Relaxed structures: NaSn2As2

In NaSn2As2, every Na atom was replaced by Li, Ag or Cd. Each began in the structure of NaSn2As2, and the atoms and the lattice relaxed within its symmetry.

NaSn2As2 (R-3m), unstable to distortion according to a learned potential, relaxed in LDA (SIESTA):
{"group": "R-3m", "cell": {"a": 4.005, "c": 26.882}, "sites": [["As", "6c", 0, 0, 0.4052], ["Na", "3a", 0, 0, 0], ["Sn", "6c", 0, 0, 0.2103]]}

LiSn2As2 (R-3m), relaxed in r2SCAN (VASP):
{"group": "R-3m", "cell": {"a": 3.997, "c": 25.733}, "sites": [["As", "6c", 0, 0, 0.3986], ["Li", "3a", 0, 0, 0], ["Sn", "6c", 0, 0, 0.2142]]}

LiSn2As2 (R-3m), relaxed in LDA (SIESTA):
{"group": "R-3m", "cell": {"a": 3.987, "c": 24.503}, "sites": [["As", "6c", 0, 0, 0.3947], ["Li", "3a", 0, 0, 0], ["Sn", "6c", 0, 0, 0.2142]]}

AgSn2As2 (R-3m), unstable to distortion according to a learned potential, relaxed in PBEsol (VASP):
{"group": "R-3m", "cell": {"a": 3.97, "c": 25.092}, "sites": [["Ag", "3a", 0, 0, 0], ["As", "6c", 0, 0, 0.3949], ["Sn", "6c", 0, 0, 0.212]]}

AgSn2As2 (R-3m), unstable to distortion according to a learned potential, relaxed in r2SCAN (VASP):
{"group": "R-3m", "cell": {"a": 4.0, "c": 25.699}, "sites": [["Ag", "3a", 0, 0, 0], ["As", "6c", 0, 0, 0.3981], ["Sn", "6c", 0, 0, 0.2126]]}

AgSn2As2 (R-3m), unstable to distortion according to a learned potential, relaxed in LDA (SIESTA):
{"group": "R-3m", "cell": {"a": 3.971, "c": 24.838}, "sites": [["Ag", "3a", 0, 0, 0], ["As", "6c", 0, 0, 0.3944], ["Sn", "6c", 0, 0, 0.2117]]}

CdSn2As2 (R-3m), relaxed in LDA (SIESTA):
{"group": "R-3m", "cell": {"a": 4.028, "c": 25.262}, "sites": [["As", "6c", 0, 0, 0.398], ["Cd", "3a", 0, 0, 0], ["Sn", "6c", 0, 0, 0.2098]]}
